Magnetic moments of Li2WCo3O8 (Cc)

The starting structure is that of Li2V3WO8 (P63mc), with V replaced by Co.

VASP relaxed the atoms and the lattice in PBE+U, with PBE PAW potentials (Li_sv, O, Co, W_sv), a 520 eV cutoff, Gaussian smearing of 0.05 eV, U = 3.32 eV on Co d, U = 6.2 eV on W d and 5×5×3 k-points along the computed cell's own vectors. r2SCAN was run once at that geometry, with no U, from the same starting spins. The spins are collinear and spin–orbit coupling is left out, so no moment has an orbital part. An atom's moment is the part within a sphere round it, so the atoms' moments needn't add up to the cell's. In a test, such moments on V to Ni lay typically 0.2 to 0.4 μB from measured ordered moments. In a test, a search of spin orders like the one below ended with antiparallel spins for three in four known antiferromagnets, and with parallel ones for seven in eight ferromagnets.

Computing times, on virtual CPUs of a shared server
Method | k-points | Work | Runs | Total CPU time
PBE+U (VASP) | 5×5×3 | 1 cell of 28 atoms, relaxed | 30 | 44 h
r2SCAN (VASP) | 5×5×3 | 1 cell of 28 atoms, fixed geometry | 1 | 4.7 h
A total includes any relaxation, mostly from another method's geometry, and further runs for band edges, spin states, other properties or references, whose cells and meshes can differ.

A machine-learned potential finds that the relaxed structure, once disturbed, distorts and gains about 12 meV per atom or more. The relaxed crystal lies within 0.1 Å of the higher symmetry Cmc21. In a test of crystals so near a higher symmetry, about one in twenty had stopped over 1 meV per atom short of its minimum. The PBE+U formation energy is against the pure elements, each relaxed by the same method but with no U on Co or W. It includes the fitted corrections of Wang et al. (2021) that the Materials Project uses: −0.687 eV for each O, −1.638 eV for each Co and −4.438 eV for each W. In a test on known compounds, such values lay typically 0.05 eV per atom from measured enthalpies, and over 0.18 in one case of ten. It doesn't show whether the crystal is stable against other compounds.

The crystal is monoclinic (Cc). Its 28-atom cell in fractional coordinates:
a, b, c = 5.868, 5.94, 9.778 Å; α, β, γ = 90.02°, 89.96°, 119.6°
Li 0.6651 0.3325 0.4062
Li 0.0002 0.9981 0.4876
Li 0.0021 0.0019 0.9876
Li 0.3326 0.6675 0.9062
O 0.8297 0.6584 0.0822
O 0.5088 0.4723 0.8505
O 0.6563 0.307 0.614
O 0.0074 0.0175 0.7947
O 0.9899 0.9825 0.2947
O 0.3449 0.1738 0.0877
O 0.9611 0.4754 0.8509
O 0.5171 0.0359 0.8517
O 0.1711 0.8262 0.5877
O 0.8301 0.1737 0.0859
O 0.4812 0.9641 0.3517
O 0.0365 0.5277 0.3505
O 0.3493 0.693 0.114
O 0.6564 0.8263 0.5859
O 0.4857 0.5246 0.3509
O 0.1714 0.3416 0.5822
Co 0.8258 0.6564 0.7127
Co 0.3474 0.1736 0.7187
Co 0.8291 0.1711 0.719
Co 0.1738 0.8264 0.2187
Co 0.658 0.8289 0.219
Co 0.1695 0.3436 0.2127
W 0.6674 0.3351 0.9884
W 0.3323 0.6649 0.4884

Spin moments in μB, in the same order of atoms:
PBE+U: 0.00 0.00 0.00 0.00 0.00 0.15 0.04 −0.01 0.01 −0.06 −0.05 0.01 0.06 0.02 −0.01 −0.15 −0.04 −0.02 0.05 0.00 2.69 3.01 −3.00 −3.01 3.00 −2.69 −0.03 0.03
r2SCAN: 0.00 0.00 0.00 0.00 −0.01 0.17 0.06 −0.02 0.02 −0.06 −0.02 0.00 0.06 0.00 0.00 −0.17 −0.06 0.00 0.02 0.01 2.70 2.86 −2.90 −2.86 2.90 −2.70 −0.02 0.02

Property | Method and value
Net spin moment of the 28-atom cell | PBE+U gives 0.00 μB, r2SCAN gives 0.00 μB
Formation energy | PBE+U gives −1.802 eV/atom
Volume | PBE+U gives 10.58 Å³ per atom

In PBE+U the state given has antiparallel spins that cancel, and a gap at the computed k-points. Its spins started with sizes of 4 μB on Co. The crystal was first relaxed from a start with parallel spins, and two other patterns of signs were then tried at that geometry. The lower lay 140 meV per atom of Co below the first state, so it was relaxed in its turn and is the one given. The first had parallel spins, with a net moment of 22.00 μB for this cell. An order that wasn't tried may lie lower. The same was done from low starting moments on Co, which ended 32 meV per atom higher, with no moment on Co. The relaxation kept the symmetry of the atoms and their starting spins. Any distortions of under 0.02 Å were then averaged out. The crystal started in the space group P63mc and ended in Cc. That change may belong to this one state at 0 K, and need not be seen in a sample.